Monoclinic CsK2NaAu2As2 from first principles

CsK2NaAu2As2 was derived from K3NaAu2As2 (Pm) by replacing 33.3% of the K by Cs in an ordered pattern.

HSE06: hybrid DFT (VASP), gave the structure
r2SCAN: meta-GGA DFT (VASP), relaxed for itself
SevenNet-l3i5: machine-learned potential, relaxed for itself
TPSS: meta-GGA DFT (VASP), at the HSE06 geometry

Computing times, on virtual CPUs of a shared Intel Xeon server
Method | k-points | One run
HSE06 (VASP) | 3×3×3 | 5.2 min on 6 CPUs
r2SCAN (VASP) | 5×5×5 | 5.2 min on 1 CPU
TPSS (VASP) | 5×5×5 | 7.9 min on 2 CPUs
MGGAC (VASP) | 5×5×5 | 5 min on 1 CPU
PBE0 (VASP) | 3×3×3 | 95 s on 12 CPUs
SevenNet-l3i5 | n/a | under 1 s on 1 CPU
One run is the wall time to compute the 8-atom cell from scratch, at fixed geometry with those k-points, plus any analysis of its bands, orbitals and charges, which differs between methods. Semilocal runs correct the energies, forces and stresses of HSE06 (VASP) for a coarse k-mesh, and a single run's time leaves them out.

The HSE06 k-mesh is coarse, which can put its gap about 0.05 eV off.

The crystal is monoclinic (Pm). Its primitive cell in POSCAR format:
CsK2NaAu2As2
1.0
6.3061 0 -0.0375
0 6.1664 0
-1.6738 0 6.3473
Na Cs K As Au
1 1 2 2 2
Direct
0.6698 0.5 0.6473
0.9914 0 0.0016
0.3517 0 0.6755
0.0636 0.5 0.3536
0.7697 0 0.4587
0.3241 0.5 0.9109
0.5399 0.2508 0.1899
0.5399 0.7492 0.1899

Property | Method and value
Band gap (eV) | HSE06 gives 1.13, r2SCAN gives 0.77, TPSS gives 0.66
Formation energy (eV/atom) | HSE06 gives −0.511, r2SCAN gives −0.577, SevenNet-l3i5 gives −0.509
Volume per atom (Å³) | HSE06 gives 30.80, r2SCAN gives 30.17, SevenNet-l3i5 gives 31.57
Bulk modulus (GPa) | SevenNet-l3i5 gives 18
Harmonic-mean electron mass (m_e) | r2SCAN gives 0.253
Harmonic-mean hole mass (m_e) | r2SCAN gives 3.34

In HSE06 the gap is indirect. PBE0 typically makes a semiconductor's gap 0.5 eV too wide. The hybrid PBE0 in the program VASP disagrees on the band gap, giving 1.75 eV.

At 0 K, SevenNet-l3i5 finds no imaginary vibration in a supercell of 64 atoms.